Relaxed structures: LaZn5

In LaZn5, every Zn atom was replaced by Ni or Hg. Each began in the structure of LaZn5, and the atoms and the lattice relaxed within its symmetry.

LaZn5 (P6/mmm), relaxed in PBE (CP2K):
{"group": "P6/mmm", "cell": {"a": 5.495, "c": 4.267}, "sites": [["La", "1a", 0, 0, 0], ["Zn", "2c", "1/3", "2/3", 0], ["Zn", "3g", 0, 0.5, 0.5]]}

LaNi5 (P6/mmm), spin-polarized, relaxed in PBEsol (VASP):
{"group": "P6/mmm", "cell": {"a": 4.914, "c": 3.918}, "sites": [["La", "1a", 0, 0, 0], ["Ni", "2c", "1/3", "2/3", 0], ["Ni", "3g", 0, 0.5, 0.5]]}

LaNi5 (P6/mmm), spin-polarized, relaxed in PBE (CP2K):
{"group": "P6/mmm", "cell": {"a": 5.027, "c": 3.993}, "sites": [["La", "1a", 0, 0, 0], ["Ni", "2c", "1/3", "2/3", 0], ["Ni", "3g", 0, 0.5, 0.5]]}

LaHg5 (P6/mmm), unstable to distortion according to a learned potential, relaxed in PBE (CP2K):
{"group": "P6/mmm", "cell": {"a": 5.887, "c": 5.435}, "sites": [["Hg", "2c", "1/3", "2/3", 0], ["Hg", "3g", 0, 0.5, 0.5], ["La", "1a", 0, 0, 0]]}

LaNi5 (P6/mmm), held on the lattice of LaZn5, spin-polarized, relaxed in PBEsol (VASP):
{"group": "P6/mmm", "cell": {"a": 5.366, "c": 4.192}, "sites": [["La", "1a", 0, 0, 0], ["Ni", "2c", "1/3", "2/3", 0], ["Ni", "3g", 0, 0.5, 0.5]]}

LaNi5 (P6/mmm), held on the lattice of LaZn5, spin-polarized, relaxed in PBE (CP2K):
{"group": "P6/mmm", "cell": {"a": 5.495, "c": 4.267}, "sites": [["La", "1a", 0, 0, 0], ["Ni", "2c", "1/3", "2/3", 0], ["Ni", "3g", 0, 0.5, 0.5]]}
